Relaxed structures: GaB3SbAs3

The B and Ga atoms of GaB3SbAs3 were arranged in different patterns on the sites that they share. All patterns used one cell of 16 atoms with 8 of these sites, and the atoms and the lattice relaxed.

GaB3SbAs3 (R3m), Cm order with 50% unlike pairs, relaxed in PBEsol (GPAW):
{"group": "R3m", "cell": {"a": 7.265, "c": 8.855}, "sites": [["As", "9b", 0.1792, 0.3584, 0.0865], ["B", "9b", 0.0104, 0.5052, 0.9971], ["Ga", "3a", 0, 0, 0.0131], ["Sb", "3a", 0, 0, 0.7363]]}

GaB3SbAs3 (Ima2), Cm order with 42% unlike pairs, relaxed in PBEsol (GPAW):
{"group": "Ima2", "cell": {"a": 7.221, "b": 7.267, "c": 10.348}, "sites": [["As", "4a", 0, 0, 0.3732], ["As", "4a", 0, 0, 0.8952], ["As", "4b", 0.25, 0.2305, 0.1144], ["B", "4b", 0.25, 0.0066, 0.2516], ["B", "8c", 0.0081, 0.2468, 0.9968], ["Ga", "4b", 0.25, 0.0142, 0.7539], ["Sb", "4b", 0.25, 0.7369, 0.618]]}
